Hexagonal NbPtGe from first principles

This crystal was derived from ZrPtGe (P63mc) by replacing Zr by Nb.

How was it computed?
We optimised the atoms and lattice with plane-wave r2SCAN in our DFT code, keeping the symmetry. For comparison we relaxed it with the hybrid HSE06 (our DFT code).

Computing times, on virtual CPUs of a shared AMD EPYC server
Method | k-points | One run
r2SCAN (our DFT code) | 10×10×5 | 48 s on 1 CPU
r2SCAN+rVV10 (VASP) | 10×10×5 | not given
HSE06 (our DFT code) | 8×8×4 | 52 s on 4 CPUs
PBEsol+DMFT (w2dynamics) | 14×14×8 | not given
One run is the wall time to compute the 6-atom cell from scratch, at fixed geometry with those k-points, plus any analysis of its bands, orbitals and charges, which differs between methods. DMFT's k-points and times are for primitive cells, which can have fewer atoms, and one run covers its bands and all the iterations of its loop.

The plasma energy is the unscreened one, from the bands' slopes on the Fermi surface, which was sampled on a fine grid of its own, and not on the k-mesh. It is not the plasmon's energy, which is shifted by transitions between bands. Among metals that have been measured, Drude fits to optical data mostly come within 10% of such values for simple and noble metals. They are up to about 40% lower for transition metals and their compounds, and lower still for strongly correlated ones. The mean over directions is a root mean square. Spin-orbit coupling can matter with Pt: in tests on metals with 5d elements, it lowered the plasma energy by 5% typically and 17% at most. The product ρλ of resistivity and mean free path follows from the Fermi surface alone, which was sampled on a fine grid of its own, and not on the k-mesh. It assumes one mean free path λ for all electrons, and gives neither ρ nor λ by itself. The smaller it is, the less resistivity a thin film's or wire's surfaces add. As a guide to real films it is rough: among metals that have been measured, fits to resistivity against thickness match it for some, and are larger for most, at times tenfold. The mean over directions is a harmonic one. Spin-orbit coupling can matter with Pt: in tests on W and Pt, it raised ρλ by 10 to 25%. HSE06 tends to make a metal's bands too wide and its moments too large, so a GGA is often nearer to measurement.

What does the calculation predict?
Property | Method and value
Formation energy (eV/atom) | r2SCAN gives −0.488, HSE06 gives −0.591
Volume per atom (Å³) | r2SCAN gives 16.26, HSE06 gives 16.01
Drude plasma energy (mean over directions), in eV | r2SCAN gives 3.23
Resistivity times mean free path, ρλ (mean over directions), in 10⁻¹⁶ Ω m² | r2SCAN gives 15.2

It has no band gap in r2SCAN, and the states at the Fermi level are mainly Nb d. It has none in HSE06 either. mBEEF in the program VASP has no result, as its relaxation didn't settle in 14 steps. Dynamical mean-field theory (PBEsol+DMFT in w2dynamics; U = 3 eV and J = 0.48 eV on Nb d) describes the paramagnet at 600 K. Such results depend on U and J. The paramagnet is a Fermi liquid. It has a mass enhancement of 1.2 and no large unscreened d moment.

What has been measured?
A sample of this composition has been made, with a cell that fits Pnma (Ackerbauer, 2009).

What is known of its stability?
At 0 K, r2SCAN finds an imaginary vibration in a supercell of 192 atoms, which may only come from too few k-points, though PBEsol in our DFT code finds no imaginary vibration in a supercell of 192 atoms.

Where are the atoms?
The crystal is hexagonal (P63mc). Its primitive cell in extended XYZ format, in Å:
6
Lattice="4.3341 0 0 -2.1671 3.7535 0 0 0 5.9961" pbc="T T T"
Ge 0 2.502 4.562
Ge 2.167 1.251 1.564
Nb 0 0 5.943
Nb 0 0 2.945
Pt 0 2.502 1.149
Pt 2.167 1.251 4.147